Relaxed structures: YHfPt6

The Y and Hf atoms of YHfPt6 were arranged in different patterns on the sites that they share. All patterns used one cell of 24 atoms with 6 of these sites, and the atoms and the lattice relaxed.

YHfPt6 (Cmmm), P4/mmm order, relaxed in r2SCAN (VASP):
{"group": "Cmmm", "cell": {"a": 5.721, "b": 5.723, "c": 8.115}, "sites": [["Hf", "2d", 0, 0, 0.5], ["Pt", "2b", 0, 0.5, 0], ["Pt", "2c", 0, 0.5, 0.5], ["Pt", "8m", 0.25, 0.25, 0.2602], ["Y", "2a", 0, 0, 0]]}

YHfPt6 (Cmmm), P4/mmm order, relaxed in PBEsol (VASP):
{"group": "Cmmm", "cell": {"a": 5.679, "b": 5.68, "c": 8.051}, "sites": [["Hf", "2d", 0, 0, 0.5], ["Pt", "2b", 0, 0.5, 0], ["Pt", "2c", 0, 0.5, 0.5], ["Pt", "8m", 0.25, 0.25, 0.2591], ["Y", "2a", 0, 0, 0]]}

YHfPt6 (Cmmm), Cmmm order, relaxed in PBEsol (VASP):
{"group": "Cmmm", "cell": {"a": 5.678, "b": 17.02, "c": 8.054}, "sites": [["Hf", "2a", 0, 0, 0], ["Hf", "4j", 0, 0.3344, 0.5], ["Pt", "2b", 0, 0.5, 0], ["Pt", "2c", 0, 0.5, 0.5], ["Pt", "4i", 0, 0.1638, 0], ["Pt", "4j", 0, 0.1684, 0.5], ["Pt", "8m", 0.25, 0.25, 0.2589], ["Pt", "16r", 0.2497, 0.4166, 0.2502], ["Y", "2d", 0, 0, 0.5], ["Y", "4i", 0, 0.3319, 0]]}

YHfPt6 (Amm2), relaxed in PBEsol (VASP):
{"group": "Amm2", "cell": {"a": 8.039, "b": 5.681, "c": 17.051}, "sites": [["Hf", "2a", 0, 0, 0.6665], ["Hf", "2b", 0.5, 0, 0.3344], ["Hf", "2b", 0.5, 0, 0.6658], ["Pt", "2a", 0, 0, 0.167], ["Pt", "2a", 0, 0, 0.5028], ["Pt", "2a", 0, 0, 0.8295], ["Pt", "2b", 0.5, 0, 0.1697], ["Pt", "2b", 0.5, 0, 0.501], ["Pt", "2b", 0.5, 0, 0.8301], ["Pt", "8f", 0.2501, 0.2447, 0.5862], ["Pt", "8f", 0.2541, 0.2474, 0.7488], ["Pt", "8f", 0.2549, 0.2472, 0.415], ["Y", "2a", 0, 0, 0.3341], ["Y", "2a", 0, 0, 0.9988], ["Y", "2b", 0.5, 0, 0.0004]]}
